Relaxed structures: Nb2O2F3

Biaxial strain was applied to Nb2O2F3 in the (001) plane. Positive strain is tensile. The atoms and the rest of the lattice relaxed, so that the only stress is the imposed one.

Nb2O2F3 (C2/c), relaxed in PBEsol (Quantum ESPRESSO):
{"group": "C2/c", "cell": {"a": 12.932, "b": 5.16, "c": 5.693, "beta": 109.56}, "sites": [["F", "4e", 0, 0.1158, 0.25], ["F", "8f", 0.1038, 0.4484, 0.9719], ["Nb", "8f", 0.1599, 0.2463, 0.3131], ["O", "8f", 0.2002, 0.0415, 0.6369]]}

Nb2O2F3 (C2/c), relaxed in PBE (SIESTA):
{"group": "C2/c", "cell": {"a": 13.089, "b": 5.203, "c": 5.749, "beta": 109.87}, "sites": [["F", "4e", 0, 0.1089, 0.75], ["F", "8f", 0.1028, 0.4466, 0.4682], ["Nb", "8f", 0.1596, 0.2452, 0.8127], ["O", "8f", 0.2011, 0.0417, 0.1379]]}

Nb2O2F3 (C2/c), +1% biaxial strain in the (001) plane, relaxed in PBEsol (Quantum ESPRESSO):
{"group": "C2/c", "cell": {"a": 13.062, "b": 5.212, "c": 5.657, "beta": 110.14}, "sites": [["F", "4e", 0, 0.1223, 0.75], ["F", "8f", 0.1054, 0.4488, 0.4684], ["Nb", "8f", 0.1601, 0.2455, 0.8105], ["O", "8f", 0.2011, 0.0431, 0.1388]]}

Nb2O2F3 (C2/c), +1% biaxial strain in the (001) plane, relaxed in PBE (SIESTA):
{"group": "C2/c", "cell": {"a": 13.22, "b": 5.254, "c": 5.712, "beta": 110.47}, "sites": [["F", "4e", 0, 0.1155, 0.25], ["F", "8f", 0.1042, 0.4471, 0.9642], ["Nb", "8f", 0.1598, 0.2444, 0.3099], ["O", "8f", 0.2018, 0.0434, 0.6395]]}

Nb2O2F3 (C2/c), +2% biaxial strain in the (001) plane, relaxed in PBEsol (Quantum ESPRESSO):
{"group": "C2/c", "cell": {"a": 13.191, "b": 5.263, "c": 5.619, "beta": 110.67}, "sites": [["F", "4e", 0, 0.1285, 0.25], ["F", "8f", 0.1069, 0.4489, 0.9644], ["Nb", "8f", 0.1604, 0.2448, 0.3079], ["O", "8f", 0.2019, 0.0446, 0.6406]]}

Nb2O2F3 (C2/c), +2% biaxial strain in the (001) plane, relaxed in PBE (SIESTA):
{"group": "C2/c", "cell": {"a": 13.351, "b": 5.306, "c": 5.674, "beta": 111.0}, "sites": [["F", "4e", 0, 0.1227, 0.75], ["F", "8f", 0.1058, 0.4469, 0.4599], ["Nb", "8f", 0.1602, 0.2439, 0.807], ["O", "8f", 0.2024, 0.0448, 0.1408]]}

Nb2O2F3 (C2/c), +3% biaxial strain in the (001) plane, relaxed in PBEsol (Quantum ESPRESSO) (doubtful):
{"group": "C2/c", "cell": {"a": 13.321, "b": 5.315, "c": 5.581, "beta": 111.18}, "sites": [["F", "4e", 0, 0.1344, 0.25], ["F", "8f", 0.1083, 0.4488, 0.96], ["Nb", "8f", 0.1607, 0.2443, 0.3053], ["O", "8f", 0.2025, 0.0459, 0.642]]}

Nb2O2F3 (C2/c), +3% biaxial strain in the (001) plane, relaxed in r2SCAN (VASP):
{"group": "C2/c", "cell": {"a": 13.391, "b": 5.327, "c": 5.599, "beta": 111.78}, "sites": [["F", "4e", 0, 0.1295, 0.25], ["F", "8f", 0.1074, 0.4482, 0.9565], ["Nb", "8f", 0.1605, 0.243, 0.3048], ["O", "8f", 0.2024, 0.0448, 0.6423]]}

Nb2O2F3 (C2/c), +3% biaxial strain in the (001) plane, relaxed in PBE (SIESTA):
{"group": "C2/c", "cell": {"a": 13.482, "b": 5.358, "c": 5.632, "beta": 111.58}, "sites": [["F", "4e", 0, 0.1286, 0.25], ["F", "8f", 0.1072, 0.4465, 0.9547], ["Nb", "8f", 0.1604, 0.2433, 0.3041], ["O", "8f", 0.2029, 0.0462, 0.642]]}

Nb2O2F3 (C2/c), +3% biaxial strain in the (001) plane, other dimensions held, relaxed in PBEsol (Quantum ESPRESSO):
{"group": "C2/c", "cell": {"a": 13.32, "b": 5.315, "c": 5.713, "beta": 110.11}, "sites": [["F", "4e", 0, 0.14, 0.75], ["F", "8f", 0.1109, 0.455, 0.4771], ["Nb", "8f", 0.1619, 0.2451, 0.8104], ["O", "8f", 0.2024, 0.0417, 0.1381]]}

Nb2O2F3 (C2/c), +3% biaxial strain in the (001) plane, other dimensions held, relaxed in PBE (SIESTA):
{"group": "C2/c", "cell": {"a": 13.481, "b": 5.358, "c": 5.771, "beta": 110.39}, "sites": [["F", "4e", 0, 0.1342, 0.75], ["F", "8f", 0.1096, 0.453, 0.4727], ["Nb", "8f", 0.1617, 0.2441, 0.8096], ["O", "8f", 0.2028, 0.042, 0.1382]]}
